Monoclinic LaLuO3 from first principles

This crystal was derived from La2O3 (C2/m) by making a 1 + 1 superlattice of La and Lu (11-20) planes.

How was it computed?
Structure relaxed by HSE06 in our DFT code. Also run on that structure: the hybrid DD-r2SCANH+SOC (our DFT code). Relaxed separately: r2SCAN (our DFT code).

Computing times, on virtual CPUs of a shared AMD EPYC server
Method | k-points | One run
HSE06 (our DFT code) | 7×5×4 | 70 s on 4 CPUs
r2SCAN (our DFT code) | 7×5×4 | 57 s on 1 CPU
TPSS (VASP) | 7×5×4 | not given
DD-r2SCANH+SOC (our DFT code) | 4×3×2 | 6.3 min on 2 CPUs
HSE06+BSE (VASP) | 6×4×4 | not given
One run is the wall time to compute the 10-atom cell from scratch, at fixed geometry with those k-points, plus any analysis of its bands, orbitals and charges, which differs between methods. One run of DD-r2SCANH+SOC (our DFT code) leaves out the run for its permittivity. The time of a method with +BSE in its name includes its semilocal bands and screening, but not the run whose gap it borrows.

A machine-learned potential finds that this structure, once disturbed, distorts and gains at least 17 meV per atom. DD-r2SCANH is a dielectric-dependent global hybrid on r2SCAN, whose share of exact exchange is 1/ε∞. By the cell's electronic permittivity in r2SCAN, 1/ε∞ is 23.1%.

Where are the atoms?
The crystal is monoclinic (P2/m). Its primitive cell in POSCAR format:
LaLuO3
1.0
0 0 3.7908
5.9896 -0.068 0
-0.0764 6.472 0
O Lu La
6 2 2
Direct
0 0 0
0.5 0 0.5
0 0.3614 0.6546
0.5 0.3456 0.1824
0 0.6386 0.3454
0.5 0.6544 0.8176
0 0.7327 0.6674
0 0.2673 0.3326
0.5 0.7654 0.1742
0.5 0.2346 0.8258

La has 7 O at 2.33 to 2.63 Å; Lu has 7 O at 2.15 to 2.72 Å.

What is known of its stability?
At 0 K, PBEsol in our DFT code finds it unstable, with imaginary vibration at the zone centre (down to 86i cm⁻¹).

What does the calculation predict?
Property | HSE06 | r2SCAN | DD-r2SCANH+SOC
Band gap (eV) | 4.88 | 3.86 | 5.78
Formation energy (eV/atom) | −3.511 | −3.683 | n/a
Volume per atom (Å³) | 14.69 | 14.69 | n/a
Harmonic-mean electron mass (m_e) | 0.515 | 0.596 | n/a
Harmonic-mean hole mass (m_e) | 1.68 | 1.80 | n/a

In HSE06 the gap is indirect. Excitons were added by the Bethe-Salpeter equation (HSE06+BSE, in VASP), on PBEsol bands moved rigidly to the gap of HSE06. The equation's k-mesh and limited bands can put its refractive index 5% off, or 10% near the absorption edge. HSE06's gap is often 1 to 3 eV too narrow in a wide-gap crystal, and about 1 eV in a thin film, which puts the excitons too low by as much, and an index up to 15% too high. In HSE06+BSE, the mean refractive index at 589 nm is 2.17.

What has been measured?
A sample of this composition has been made, with a cell that fits P-3m1 (Tromm et al., 2016).